Relaxed structures: SnS

In SnS, every Sn atom was replaced by Si or Ge. Each began in the structure of SnS, and the atoms and the lattice relaxed within its symmetry.

SnS (Cmc21), relaxed in rev-vdW-DF2 (Quantum ESPRESSO):
{"group": "Cmc2_1", "cell": {"a": 4.058, "b": 11.511, "c": 4.234}, "sites": [["S", "4a", 0, 0.3505, 0.5794], ["Sn", "4a", 0, 0.1236, 0.5079]]}

SnS (Cmc21), relaxed in vdW-DF3-opt1 (Quantum ESPRESSO):
{"group": "Cmc2_1", "cell": {"a": 4.021, "b": 11.356, "c": 4.191}, "sites": [["S", "4a", 0, 0.3503, 0.5804], ["Sn", "4a", 0, 0.122, 0.5069]]}

SiS (Cmc21), relaxed in rev-vdW-DF2 (Quantum ESPRESSO):
{"group": "Cmc2_1", "cell": {"a": 3.333, "b": 13.481, "c": 3.96}, "sites": [["S", "4a", 0, 0.3476, 0.7951], ["Si", "4a", 0, 0.0489, 0.2922]]}

GeS (Cmc21), relaxed in rev-vdW-DF2 (Quantum ESPRESSO):
{"group": "Cmc2_1", "cell": {"a": 3.728, "b": 10.738, "c": 4.206}, "sites": [["Ge", "4a", 0, 0.1272, 0.4862], ["S", "4a", 0, 0.3499, 0.6011]]}

GeS (Cmc21), relaxed in vdW-DF3-opt1 (Quantum ESPRESSO):
{"group": "Cmc2_1", "cell": {"a": 3.704, "b": 10.575, "c": 4.138}, "sites": [["Ge", "4a", 0, 0.1254, 0.4864], ["S", "4a", 0, 0.35, 0.6009]]}

GeS (Cmc21), held on the lattice of SnS, relaxed in rev-vdW-DF2 (Quantum ESPRESSO):
{"group": "Cmc2_1", "cell": {"a": 4.058, "b": 11.514, "c": 4.232}, "sites": [["Ge", "4a", 0, 0.1402, 0.4806], ["S", "4a", 0, 0.3442, 0.6067]]}
